Relaxed structures: HfSnS4

The amount of Al in HfSnS4 was varied, by putting it in place of one Sn atom in cells of 36 and 24 atoms. In each cell the atoms and the lattice relaxed.

Al substituting for Sn in HfSnS4 (C2/m), 16.7% Al, relaxed in PBE+D3(BJ) (VASP):
{"group": "C2/m", "cell": {"a": 13.169, "b": 10.837, "c": 12.674, "beta": 120.34}, "sites": [["Al", "2a", 0, 0, 0], ["Hf", "4i", 0.0022, 0.5, 0.2514], ["Hf", "8j", 0.0017, 0.1646, 0.2445], ["S", "4i", 0.1242, 0, 0.9016], ["S", "4i", 0.1282, 0.5, 0.6501], ["S", "4i", 0.1284, 0, 0.3963], ["S", "4i", 0.1285, 0.5, 0.1488], ["S", "8j", 0.1249, 0.1575, 0.1428], ["S", "8j", 0.1277, 0.1662, 0.6521], ["S", "8j", 0.1288, 0.334, 0.8955], ["S", "8j", 0.1292, 0.332, 0.3957], ["Sn", "2c", 0, 0, 0.5], ["Sn", "4g", 0, 0.3295, 0], ["Sn", "4h", 0, 0.3316, 0.5]]}

Al substituting for Sn in HfSnS4 (C2/m), 25% Al, relaxed in PBE+D3(BJ) (VASP):
{"group": "C2/m", "cell": {"a": 12.644, "b": 7.199, "c": 12.815, "beta": 118.03}, "sites": [["Al", "2a", 0, 0, 0], ["Hf", "4e", 0.25, 0.25, 0], ["Hf", "4i", 0.2491, 0.5, 0.4989], ["S", "4i", 0.02, 0.5, 0.3689], ["S", "4i", 0.0212, 0, 0.37], ["S", "4i", 0.2235, 0, 0.1237], ["S", "4i", 0.2339, 0.5, 0.1304], ["S", "8j", 0.0208, 0.2384, 0.877], ["S", "8j", 0.2338, 0.2508, 0.6303], ["Sn", "2b", 0, 0.5, 0], ["Sn", "4h", 0, 0.2503, 0.5]]}
